Hf2TaNbWC5 (Cm)

Hf2TaNbWC5 was modelled from Hf2TaNb2C5 (C2/m; itself made from HfC by substitution) by replacing 50% of the Nb by W in an ordered pattern.

r2SCAN: meta-GGA DFT (VASP), gave the structure
PBEsol: plane-wave DFT (VASP), relaxed for itself
PET-OMat-S: machine-learned potential, relaxed for itself

Computing times, on virtual CPUs of a shared Intel Xeon server
Method | k-points | One run
r2SCAN (VASP) | 9×9×9 | not given
r2SCAN (GPAW) | 9×9×9 | 19 min on 8 CPUs
PBEsol (VASP) | 9×9×9 | not given
r2SCAN+rVV10 (VASP) | 9×9×9 | not given
PET-OMat-S | n/a | under 1 s on 1 CPU
One run is the wall time to compute the 10-atom cell from scratch, at fixed geometry with those k-points, plus any analysis of its bands, orbitals and charges, which differs between methods.

The formation energy's elemental references include diamond-cubic C. The density of states is a broadened average over interpolated bands, and can be 20% or more from the value at the Fermi level itself.

Formation energy (eV/atom): r2SCAN gives −0.755, PBEsol gives −0.684, PET-OMat-S gives −0.635
Volume per atom (Å³): r2SCAN gives 11.44, PBEsol gives 11.23, PET-OMat-S gives 11.55
Bulk modulus (GPa): PET-OMat-S gives 280
Density of states within 0.4 eV of E_F (states/eV per atom): r2SCAN gives 0.29, PBEsol gives 0.31

It has no band gap in r2SCAN.

At 0 K, PET-OMat-S finds no imaginary vibration in a supercell of 80 atoms.

{"space_group": "Cm (No. 8)", "abc_angstrom": [10.561, 3.181, 7.816], "angles": [90, 119.4, 90], "sites": [["C", "2a", 0.9976, 0, 0.0019], ["C", "2a", 0.1981, 0, 0.8012], ["C", "2a", 0.4038, 0, 0.6001], ["C", "2a", 0.5941, 0, 0.3952], ["C", "2a", 0.8062, 0, 0.2011], ["W", "2a", 0.3946, 0, 0.0922], ["Nb", "2a", 0.6029, 0, 0.9056], ["Hf", "2a", 0.8017, 0, 0.7019], ["Hf", "2a", 0.1987, 0, 0.2975], ["Ta", "2a", 0.0024, 0, 0.5033]]}